Relaxed structures: V3GeTe5Se

Shear strain was applied to V3GeTe5Se between [010] and [001]. The strain is the decrease of the right angle between them, in hundredths of a radian. Indices refer to the conventional cell of the ordered crystal (Fmm2). On the cubic axes of the simpler crystal in which Ge and Se aren't told apart, [001] is of the type <100> and [010] is of the type <110>. Only the atoms relaxed in the strained cells.

V3GeTe5Se (Fmm2), +1.5% shear strain between [010] and [001], relaxed in PBE (VASP):
{"group": "Cm", "cell": {"a": 9.43, "b": 13.292, "c": 8.12, "beta": 124.63}, "sites": [["Ge", "4b", 0.1592, 0.1594, 0.9998], ["Se", "2a", 0.1747, 0.5, 0.6746], ["Se", "2a", 0.4999, 0.5, 0.3245], ["Te", "2a", 0.0085, 0, 0.6907], ["Te", "2a", 0.3184, 0, 0.3107], ["Te", "4b", 0.1257, 0.3741, 0.2483], ["Te", "4b", 0.3387, 0.3311, 0.0007], ["Te", "4b", 0.3772, 0.1262, 0.7515], ["Te", "4b", 0.4969, 0.25, 0.5002], ["V", "2a", 0.1723, 0.5, 0.9999], ["V", "2a", 0.3473, 0, 0.9996], ["V", "4b", 0.1669, 0.1664, 0.3419], ["V", "4b", 0.3249, 0.3338, 0.6576]]}

V3GeTe5Se (Fmm2), +3% shear strain between [010] and [001], relaxed in PBE (VASP):
{"group": "Cm", "cell": {"a": 9.431, "b": 13.292, "c": 8.063, "beta": 124.06}, "sites": [["Ge", "4b", 0.1592, 0.1594, 0.9996], ["Se", "2a", 0.1742, 0.5, 0.674], ["Se", "2a", 0.5, 0.5, 0.3242], ["Te", "2a", 0.0088, 0, 0.6914], ["Te", "2a", 0.3186, 0, 0.3114], ["Te", "4b", 0.1257, 0.3741, 0.2482], ["Te", "4b", 0.3391, 0.3312, 0.0014], ["Te", "4b", 0.377, 0.1263, 0.7513], ["Te", "4b", 0.497, 0.25, 0.5005], ["V", "2a", 0.1723, 0.5, 0.9998], ["V", "2a", 0.3471, 0, 0.9991], ["V", "4b", 0.1667, 0.1664, 0.3417], ["V", "4b", 0.3248, 0.3338, 0.6573]]}

V3GeTe5Se (Fmm2), +4.5% shear strain between [010] and [001], relaxed in PBE (VASP):
{"group": "Cm", "cell": {"a": 9.432, "b": 13.292, "c": 8.005, "beta": 123.48}, "sites": [["Ge", "4b", 0.1595, 0.1594, 0.9997], ["Se", "2a", 0.0001, 0, 0.3238], ["Se", "2a", 0.1739, 0.5, 0.6735], ["Te", "2a", 0.0091, 0, 0.692], ["Te", "2a", 0.3189, 0, 0.3122], ["Te", "4b", 0.1256, 0.3742, 0.248], ["Te", "4b", 0.3395, 0.3313, 0.0022], ["Te", "4b", 0.3768, 0.1265, 0.7512], ["Te", "4b", 0.4971, 0.25, 0.5008], ["V", "2a", 0.1722, 0.5, 0.9996], ["V", "2a", 0.3467, 0, 0.9986], ["V", "4b", 0.1665, 0.1665, 0.3415], ["V", "4b", 0.3246, 0.3339, 0.6568]]}
